ScTi5Ru2Al4 (I4mm)

This crystal was derived from Sc3RuAl2 (P4/mmm) by replacing 83.3% of the Sc by Ti in an ordered pattern.

How was it computed?
The geometry is from r2SCAN (500 eV cutoff) under symmetry constraints. Values from PBEsol and the machine-learned potential SevenNet-0 follow a separate relaxation.

Computing times, on virtual CPUs of a shared AMD EPYC server
Method | k-points | One run
r2SCAN | 7×7×7 | 1.8 min on 1 CPU
PBEsol | 7×7×7 | 70 s on 1 CPU
SevenNet-0 | n/a | under 1 s on 1 CPU
One run is the wall time to compute the 12-atom cell from scratch, at fixed geometry with those k-points, plus any analysis of its bands, orbitals and charges, which differs between methods.

The density of states is a broadened average over interpolated bands, and can be 20% or more from the value at the Fermi level itself.

What does the calculation predict?
Property | r2SCAN | PBEsol | SevenNet-0
Formation energy (eV/atom) | −0.490 | −0.439 | −0.559
Volume per atom (Å³) | 15.80 | 15.55 | 16.22
Bulk modulus (GPa) | n/a | 134 | 109
Density of states within 0.4 eV of E_F (states/eV per atom) | 0.80 | 0.91 | n/a
Shear modulus (GPa) | n/a | 45 | 22
Debye temperature from elasticity (K) | n/a | 392 | 278

It has no band gap in r2SCAN, and the states at the Fermi level are mainly Ti d.

What is known of its stability?
At 0 K, r2SCAN finds no imaginary vibration at the zone centre, though SevenNet-0 finds a vibration that is very soft or unstable. Its r2SCAN energy of mixing from Sc3RuAl2 and Ti3RuAl2 in the P4/mmm structure is +18 meV/atom.

Where are the atoms?
Tetragonal, I4mm (No. 107), with a = 4.501 Å, c = 18.725 Å
Al 4b (0, 1/2, 0.0824), 4b (0, 1/2, 0.4129)
Ti 2a (0, 0, 0.9992), 2a (0, 0, 0.4965), 2a (0, 0, 0.1749), 2a (0, 0, 0.3293), 2a (0, 0, 0.8301)
Sc 2a (0, 0, 0.6716)
Ru 4b (0, 1/2, 0.2539)